Relaxed structures: PdCu4

In PdCu4, a fraction x of the Cu atoms was replaced by Au. Every composition used one cell of 5 atoms with 4 of these sites, and the atoms and the lattice relaxed.

PdCu4 (I4/m), relaxed in PBEsol (GPAW):
{"group": "I4/m", "cell": {"a": 5.758, "c": 3.664}, "sites": [["Cu", "8h", 0.0962, 0.6965, 0.5], ["Pd", "2a", 0, 0, 0]]}

PdCu3Au (Cm), relaxed in PBEsol (GPAW):
{"group": "Cm", "cell": {"a": 8.269, "b": 3.798, "c": 5.847, "beta": 133.28}, "sites": [["Au", "2a", 0.1935, 0, 0.6005], ["Cu", "2a", 0.1021, 0.5, 0.8057], ["Cu", "2a", 0.2949, 0.5, 0.3892], ["Cu", "2a", 0.4014, 0, 0.2051], ["Pd", "2a", 0.0081, 0, 0.9996]]}

PdCu2Au2 (C2/m), relaxed in PBEsol (GPAW):
{"group": "C2/m", "cell": {"a": 8.477, "b": 3.925, "c": 5.921, "beta": 132.41}, "sites": [["Au", "4i", 0.2046, 0, 0.6189], ["Cu", "4i", 0.097, 0.5, 0.796], ["Pd", "2a", 0, 0, 0]]}

PdCuAu3 (Cm), relaxed in PBEsol (GPAW):
{"group": "Cm", "cell": {"a": 8.852, "b": 3.953, "c": 6.25, "beta": 134.2}, "sites": [["Au", "2a", 0.0994, 0.5, 0.7954], ["Au", "2a", 0.2991, 0.5, 0.4067], ["Au", "2a", 0.4012, 0, 0.1969], ["Cu", "2a", 0.2024, 0, 0.6018], ["Pd", "2a", 0.4979, 0.5, 0.9992]]}

PdAu4 (I4/m), relaxed in PBEsol (GPAW):
{"group": "I4/m", "cell": {"a": 6.418, "c": 4.054}, "sites": [["Au", "8h", 0.1011, 0.7019, 0.5], ["Pd", "2a", 0, 0, 0]]}
